Relaxed structures: CdZnSi2O6

A uniaxial stress strained CdZnSi2O6 along [1-100]. Positive strain is tensile. The atoms and the rest of the lattice relaxed, so that the only stress is the imposed one.

CdZnSi2O6 (R3), -3% uniaxial strain along [1-100], relaxed in PBEsol:
10
Lattice="2.7843 -4.905 -0.0468 -1.2751 -4.8217 2.4 -1.2744 -4.8655 -2.4926" pbc="T T T"
O 0.07 -8.32 -2.038
O -1.382 -6.261 -0.957
O 1.612 -6.318 -1.002
Si 0.212 -12.225 -0.123
Cd 0.111 -9.246 -0.098
Zn 0.144 -5.458 -0.045
Si 0.022 -2.365 -0.024
O 1.723 -8.278 0.89
O -1.486 -8.236 0.938
O 0.149 -6.254 1.762

CdZnSi2O6 (R3), -1.5% uniaxial strain along [1-100], relaxed in PBEsol:
10
Lattice="2.784 -4.8653 -0.0217 -1.3377 -4.8263 2.4088 -1.3378 -4.8468 -2.4525" pbc="T T T"
O 0.016 -8.268 -1.982
O 1.574 -6.27 -0.959
O -1.482 -6.244 -0.914
Si 0.099 -12.182 -0.058
Cd 0.051 -9.205 -0.047
Zn 0.067 -5.45 -0.02
Si 0.01 -2.355 -0.011
O 1.702 -8.25 0.916
O -1.576 -8.229 0.967
O 0.083 -6.24 1.781

CdZnSi2O6 (R3), +1.5% uniaxial strain along [1-100], relaxed in PBEsol:
10
Lattice="2.8042 -4.7999 0.018 -1.4434 -4.8331 2.4201 -1.4432 -4.815 -2.3837" pbc="T T T"
O -0.066 -8.185 -1.887
O 1.525 -6.191 -0.89
O -1.641 -6.213 -0.845
Si -0.076 -12.109 0.048
Cd -0.038 -9.132 0.043
Zn -0.052 -5.438 0.014
Si -0.006 -2.34 0.01
O -1.724 -8.216 1.013
O 1.684 -8.199 0.957
O -0.017 -6.218 1.808
